Relaxed structures: BaSrHfTaO6

In BaSrHfTaO6, one Ta atom in 4 was replaced by Cr, Sn or Sb. All runs used one cell of 40 atoms, in which the atoms and the lattice relaxed.

Cr substituting for Ta in BaSrHfTaO6 (F-43m), 1 in 4, spin-polarized, relaxed in PBE (VASP):
{"group": "P-43m", "cell": {"a": 8.224}, "sites": [["Ba", "4e", 0.2534, 0.2534, 0.7466], ["Cr", "1b", 0.5, 0.5, 0.5], ["Hf", "1a", 0, 0, 0], ["Hf", "3c", 0, 0.5, 0.5], ["O", "6f", 0, 0, 0.2544], ["O", "6g", 0.252, 0.5, 0.5], ["O", "12h", 0, 0.2456, 0.5], ["Sr", "4e", 0.2617, 0.2617, 0.2617], ["Ta", "3d", 0, 0, 0.5]]}

Sn substituting for Ta in BaSrHfTaO6 (F-43m), 1 in 4, relaxed in PBE (VASP):
{"group": "P-43m", "cell": {"a": 8.272}, "sites": [["Ba", "4e", 0.2481, 0.2481, 0.7519], ["Hf", "1a", 0, 0, 0], ["Hf", "3c", 0, 0.5, 0.5], ["O", "6f", 0, 0, 0.253], ["O", "6g", 0.2488, 0.5, 0.5], ["O", "12h", 0, 0.2458, 0.5], ["Sn", "1b", 0.5, 0.5, 0.5], ["Sr", "4e", 0.2462, 0.2462, 0.2462], ["Ta", "3d", 0, 0, 0.5]]}

Sb substituting for Ta in BaSrHfTaO6 (F-43m), 1 in 4, relaxed in PBE (VASP):
{"group": "R3", "cell": {"a": 11.809, "c": 14.268}, "sites": [["Ba", "3a", 0, 0, 0.7473], ["Ba", "9b", 0.0032, 0.502, 0.7479], ["Hf", "3a", 0, 0, 0.997], ["Hf", "9b", 0.1659, 0.3346, 0.3317], ["O", "9b", 0.0024, 0.2661, 0.2411], ["O", "9b", 0.0196, 0.2443, 0.7399], ["O", "9b", 0.0683, 0.2006, 0.4289], ["O", "9b", 0.071, 0.6703, 0.4273], ["O", "9b", 0.0805, 0.9102, 0.9142], ["O", "9b", 0.1085, 0.6741, 0.9215], ["O", "9b", 0.1648, 0.1171, 0.5909], ["O", "9b", 0.1667, 0.0803, 0.0842], ["Sb", "3a", 0, 0, 0.5001], ["Sr", "3a", 0, 0, 0.2358], ["Sr", "9b", 0.1653, 0.335, 0.5785], ["Ta", "9b", 0.0001, 0.5013, 0.4972]]}
